TiCuSb (P63/mmc)

TiCuSb was built from TiCuBi (P63mc; itself made from CuTiSn by substitution) by replacing Bi by Sb.

The geometry is from PBE (Quantum ESPRESSO, 45 Ry cutoff) under symmetry constraints. Values from the machine-learned potential SevenNet-l3i5 and PBEsol (VASP) follow a separate relaxation.

Computing times, on virtual CPUs of a shared server
Method | k-points | One run
PBE (Quantum ESPRESSO) | 8×8×6 | 1.8 min on 4 CPUs
PBEsol (VASP) | 8×8×6 | not given
r2SCAN (VASP) | 8×8×6 | not given
SevenNet-l3i5 | n/a | under 1 s on 1 CPU
One run is the wall time to compute the 6-atom cell from scratch, at fixed geometry with those k-points, plus any analysis of its bands, orbitals and charges, which differs between methods.

The density of states is a broadened average over interpolated bands, and can be 20% or more from the value at the Fermi level itself.

data_TiCuSb
_symmetry_space_group_name_H-M 'P63/mmc'
_symmetry_Int_Tables_number 194
_cell_length_a 4.524
_cell_length_b 4.524
_cell_length_c 5.769
_cell_angle_alpha 90
_cell_angle_beta 90
_cell_angle_gamma 120
loop_
_atom_site_label
_atom_site_fract_x
_atom_site_fract_y
_atom_site_fract_z
Ti1 0 0 0
Cu1 0.6667 0.3333 0.25
Sb1 0.3333 0.6667 0.25

Method | Formation energy (eV/atom) | Volume per atom (Å³) | Bulk modulus (GPa) | Density of states at E_F (states/eV per atom)
PBE | −0.161 | 17.04 | n/a | 1.18
SevenNet-l3i5 | −0.198 | 16.88 | 133 | n/a
PBEsol | −0.217 | 16.34 | n/a | 1.12

It has no band gap in PBE, and the states at the Fermi level are mainly Ti d.

At 0 K, SevenNet-l3i5 finds it unstable, with imaginary vibration at the zone centre (down to 73i cm⁻¹).